Relaxed structures: MgZn5O6

One point defect at a time was put into MgZn5O6: O vacancy (site 3 of 4); Zn vacancy (site 2 of 3). The perfect cell has 24 atoms. Its lattice was held, and the atoms relaxed.

MgZn5O6 (R3), relaxed in r2SCAN (VASP):
{"group": "R3", "cell": {"a": 5.62, "c": 15.617}, "sites": [["Mg", "3a", 0, 0, 0.3339], ["O", "3a", 0, 0, 0.208], ["O", "3a", 0, 0, 0.5393], ["O", "3a", 0, 0, 0.8731], ["O", "9b", 0.0018, 0.3351, 0.0395], ["Zn", "3a", 0, 0, 0.0004], ["Zn", "3a", 0, 0, 0.6669], ["Zn", "9b", 0.002, 0.3344, 0.8331]]}

A neutral O vacancy (site 3 of 4) in MgZn5O6 (R3), 24-atom cell, relaxed in r2SCAN (VASP):
23
Lattice="-5.6198 0 0 2.8099 -4.8669 0 0 3.2446 10.4113" pbc="T T T"
Zn 0 -3.245 0.052
Mg -2.81 -1.622 0.065
O 1.884 -3.252 0.638
O -0.935 -1.609 0.638
O -3.758 -0.005 0.638
Zn 1.969 -3.425 2.63
Zn -0.828 -1.449 2.63
Zn -3.951 0.007 2.63
O 0 -3.245 3.164
O -2.81 -1.622 3.157
Zn 0 -3.245 5.146
Zn -2.81 -1.622 5.148
Mg 0 0 5.266
O -0.932 -1.619 5.803
O -3.751 0.002 5.803
O -0.936 1.617 5.803
Zn -0.93 -1.639 7.809
Zn -3.735 0.014 7.809
Zn -0.954 1.625 7.809
O -2.81 -1.622 8.407
O 0 0 8.429
O -2.81 1.622 8.481
Zn -2.81 -1.622 10.395

A neutral O vacancy (site 3 of 4) in MgZn5O6 (R3), 24-atom cell, relaxed in PBEsol (VASP):
23
Lattice="-5.6157 0 0 2.8078 -4.8633 0 0 3.2422 10.419" pbc="T T T"
Zn 0 -3.242 0.045
Mg -2.808 -1.621 0.068
O 1.878 -3.257 0.644
O -0.926 -1.609 0.644
O -3.76 0.002 0.644
Zn 1.965 -3.426 2.633
Zn -0.824 -1.449 2.633
Zn -3.949 0.011 2.633
O 0 -3.242 3.173
O -2.808 -1.621 3.156
Zn -2.808 -1.621 5.149
Zn 0 -3.242 5.156
Mg 0 0 5.256
O -0.936 -1.622 5.809
O -3.743 0.001 5.809
O -0.937 1.622 5.809
Zn -0.93 -1.639 7.811
Zn -3.731 0.014 7.811
Zn -0.955 1.625 7.811
O -2.808 -1.621 8.416
O 0 0 8.435
O -2.808 1.621 8.485
Zn -2.808 -1.621 10.401

A neutral Zn vacancy (site 2 of 3) in MgZn5O6 (R3), 24-atom cell, spin-polarized, relaxed in r2SCAN (VASP):
23
Lattice="-5.6198 0 0 2.8099 -4.8669 0 0 3.2446 10.4113" pbc="T T T"
Zn 0 -3.245 0.024
Mg -2.81 -1.622 0.008
Zn 0 0 0.03
O 1.886 -3.234 0.62
O -0.952 -1.617 0.62
O -3.743 -0.016 0.62
Zn 1.859 -3.248 2.612
Zn -0.927 -1.633 2.612
Zn -3.742 0.014 2.612
O 0 -3.245 3.058
O -2.81 -1.622 3.21
O 0 0 3.196
Zn -2.81 -1.622 5.198
Mg 0 0 5.154
O -1.053 -1.442 5.886
O -3.844 -0.191 5.886
O -0.722 1.633 5.886
Zn -0.933 -1.64 7.782
Zn -3.733 0.012 7.782
Zn -0.953 1.628 7.782
O -2.81 -1.622 8.47
O 0 0 8.46
O -2.81 1.622 8.453

A neutral Zn vacancy (site 2 of 3) in MgZn5O6 (R3), 24-atom cell, spin-polarized, relaxed in PBEsol (VASP):
23
Lattice="-5.6157 0 0 2.8078 -4.8633 0 0 3.2422 10.419" pbc="T T T"
Zn 0 -3.242 0.022
Mg -2.808 -1.621 0.007
Zn 0 0 0.029
O 1.88 -3.237 0.622
O -0.944 -1.616 0.622
O -3.744 -0.01 0.622
Zn 1.85 -3.246 2.616
Zn -0.922 -1.638 2.616
Zn -3.736 0.02 2.616
O 0 -3.242 3.066
O -2.808 -1.621 3.212
O 0 0 3.191
Zn -2.808 -1.621 5.213
Mg 0 0 5.159
O -1.053 -1.444 5.893
O -3.838 -0.19 5.893
O -0.724 1.634 5.893
Zn -0.934 -1.639 7.78
Zn -3.729 0.01 7.78
Zn -0.952 1.628 7.78
O -2.808 -1.621 8.481
O 0 0 8.466
O -2.808 1.621 8.452
